Pt2CdGa3 (Pn-3m)

Pt2CdGa3 was modelled from PtIn2 (Fm-3m) by replacing In by Sn, then replacing Sn by Ga, then replacing Ga by Cd, then replacing 75% of the Cd by Ga in an ordered pattern.

We optimised the atoms and lattice with plane-wave PBEsol in VASP, keeping the symmetry. For comparison we relaxed it with the machine-learned potential PET-OMAD-S.

Computing times, on virtual CPUs of a shared server
Method | k-points | One run
PBEsol (VASP) | 5×5×5 | 2 min on 1 CPU
PET-OMAD-S | n/a | under 1 s on 1 CPU
One run is the wall time to compute the 12-atom cell from scratch, at fixed geometry with those k-points, plus any analysis of its bands, orbitals and charges, which differs between methods.

The density of states is a broadened average over interpolated bands, and can be 20% or more from the value at the Fermi level itself. In a related crystal, the density of states within 0.4 eV of E_F still moved on a denser k-mesh.

Cubic, Pn-3m (No. 224, origin choice 1), with a = 6.041 Å
Ga 6d (0, 0, 1/2)
Cd 2a (0, 0, 0)
Pt 4b (1/4, 1/4, 1/4)

Method | Formation energy (eV/atom) | Volume per atom (Å³) | Bulk modulus (GPa) | Density of states within 0.4 eV of E_F (states/eV per atom)
PBEsol | −0.433 | 18.37 | n/a | 0.38
PET-OMAD-S | −0.420 | 18.42 | 115 | n/a

It has no band gap in PBEsol, and the states at the Fermi level are mainly Pt d and Ga p.

At 0 K, PET-OMAD-S finds no imaginary vibration at the zone centre.